Relaxed structures: Cd2ZrTiO6

In Cd2ZrTiO6, every Ti atom was replaced by Sn or Hf. Each began in the structure of Cd2ZrTiO6, and the atoms and the lattice relaxed within its symmetry.

Cd2ZrHfO6 (P4/mmm), unstable to distortion according to a learned potential, relaxed in PBEsol (VASP):
{"group": "P4/mmm", "cell": {"a": 4.073, "c": 8.151}, "sites": [["Cd", "2h", 0.5, 0.5, 0.247], ["Hf", "1a", 0, 0, 0], ["O", "2e", 0, 0.5, 0.5], ["O", "2f", 0, 0.5, 0], ["O", "2g", 0, 0, 0.2483], ["Zr", "1b", 0, 0, 0.5]]}

Cd2ZrHfO6 (P4/mmm), held on the lattice of Cd2ZrTiO6, relaxed in PBEsol (VASP):
{"group": "P4/mmm", "cell": {"a": 3.995, "c": 7.89}, "sites": [["Cd", "2h", 0.5, 0.5, 0.2487], ["Hf", "1a", 0, 0, 0], ["O", "2e", 0, 0.5, 0.5], ["O", "2f", 0, 0.5, 0], ["O", "2g", 0, 0, 0.2487], ["Zr", "1b", 0, 0, 0.5]]}
